Relaxed structures: Ta2NbSi6

One point defect at a time was put into Ta2NbSi6: Nb vacancy; Si-on-Ta antisite. The perfect cell has 36 atoms. Its lattice was held, and the atoms relaxed.

A neutral Nb vacancy in Ta2NbSi6 (C222), 36-atom cell, relaxed in r2SCAN (VASP):
{"group": "F222", "cell": {"a": 9.571, "b": 13.126, "c": 16.58}, "sites": [["Nb", "4d", 0.25, 0.25, 0.75], ["Nb", "8f", 0, 0.2494, 0], ["Si", "8h", 0.25, 0.25, 0.0815], ["Si", "8h", 0.25, 0.25, 0.5802], ["Si", "16k", 0.0053, 0.2486, 0.3264], ["Si", "16k", 0.119, 0.0824, 0.7112], ["Si", "16k", 0.1312, 0.0834, 0.0403], ["Si", "16k", 0.1319, 0.085, 0.54], ["Si", "16k", 0.1333, 0.0893, 0.2114], ["Ta", "16k", 0.1218, 0.0835, 0.8742], ["Ta", "16k", 0.1247, 0.0813, 0.3759]]}

A neutral Nb vacancy in Ta2NbSi6 (C222), 36-atom cell, relaxed in PBEsol (GPAW):
{"group": "F222", "cell": {"a": 9.537, "b": 13.132, "c": 16.526}, "sites": [["Nb", "4d", 0.25, 0.25, 0.75], ["Nb", "8f", 0, 0.2495, 0], ["Si", "8h", 0.25, 0.25, 0.0824], ["Si", "8h", 0.25, 0.25, 0.5806], ["Si", "16k", 0.0045, 0.2484, 0.3277], ["Si", "16k", 0.1198, 0.0824, 0.711], ["Si", "16k", 0.1303, 0.0836, 0.0404], ["Si", "16k", 0.131, 0.0851, 0.5402], ["Si", "16k", 0.1332, 0.0898, 0.2111], ["Ta", "16k", 0.1217, 0.0834, 0.8742], ["Ta", "16k", 0.1245, 0.0814, 0.3759]]}

A neutral Si-on-Ta antisite in Ta2NbSi6 (C222), 36-atom cell, relaxed in r2SCAN (VASP):
36
Lattice="2.392 -4.1448 -6.5632 -2.392 4.1448 -6.5632 4.7883 8.2886 0" pbc="T T T"
Ta 3.56 6.226 -12.031
Si 1.063 0.75 -9.858
Nb 3.533 2.056 -9.884
Si 1.115 3.414 -9.865
Si 3.501 4.801 -9.826
Nb 5.94 6.249 -9.841
Si 3.587 7.643 -9.826
Ta 2.34 0.043 -7.697
Si 4.735 1.356 -7.669
Si 2.381 2.863 -7.669
Si 2.384 5.482 -7.668
Si 4.758 7.015 -7.657
Si 2.392 -2.666 -7.602
Si -0.059 1.335 -7.624
Ta -0.017 4.2 -7.594
Ta 4.779 4.196 -7.639
Ta 2.339 8.303 -7.633
Si 1.137 -0.653 -5.457
Si 3.58 0.626 -5.482
Ta 1.188 2.068 -5.467
Si -1.279 3.411 -5.478
Si 3.592 3.435 -5.464
Si 1.46 4.683 -5.461
Si -0.599 5.857 -5.466
Ta 3.586 6.222 -5.467
Si 3.656 8.944 -5.458
Si 6.035 4.878 -5.438
Si 1.17 7.682 -5.435
Nb 3.543 2.053 -3.268
Si 1.21 3.472 -3.279
Si 3.494 4.786 -3.276
Si 3.618 7.671 -3.277
Si 1.089 0.67 -3.246
Nb 5.919 6.239 -3.226
Si 2.294 2.841 -1.079
Si 4.756 7.016 -1.084

A neutral Si-on-Ta antisite in Ta2NbSi6 (C222), 36-atom cell, relaxed in PBEsol (GPAW):
36
Lattice="2.3835 -4.1302 -6.5661 -2.3835 4.1302 -6.5661 4.773 8.2603 0" pbc="T T T"
Si 1.717 1.754 -12.034
Ta 3.554 6.202 -12.036
Si 1.067 0.732 -9.854
Nb 3.521 2.05 -9.886
Si 1.111 3.401 -9.866
Si 3.498 4.788 -9.829
Nb 5.921 6.224 -9.844
Si 3.568 7.607 -9.83
Ta 2.335 0.043 -7.695
Si 4.721 1.364 -7.673
Si 2.373 2.846 -7.674
Si 2.371 5.477 -7.67
Si 4.746 6.982 -7.658
Si 2.383 -2.658 -7.61
Si -0.055 1.342 -7.631
Ta -0.018 4.187 -7.602
Ta 4.766 4.183 -7.639
Ta 2.336 8.277 -7.638
Si 1.153 -0.665 -5.457
Si 3.574 0.624 -5.486
Ta 1.186 2.059 -5.469
Si -1.259 3.393 -5.477
Si 3.579 3.425 -5.466
Si 1.428 4.684 -5.463
Ta 3.576 6.2 -5.468
Si 3.643 8.915 -5.458
Si 6.016 4.856 -5.435
Si 1.185 7.645 -5.437
Si 1.091 0.669 -3.25
Nb 3.533 2.042 -3.278
Si 1.194 3.46 -3.283
Si 3.491 4.774 -3.277
Si 3.596 7.634 -3.276
Nb 5.9 6.213 -3.23
Si 2.305 2.832 -1.094
Si 4.743 6.982 -1.085
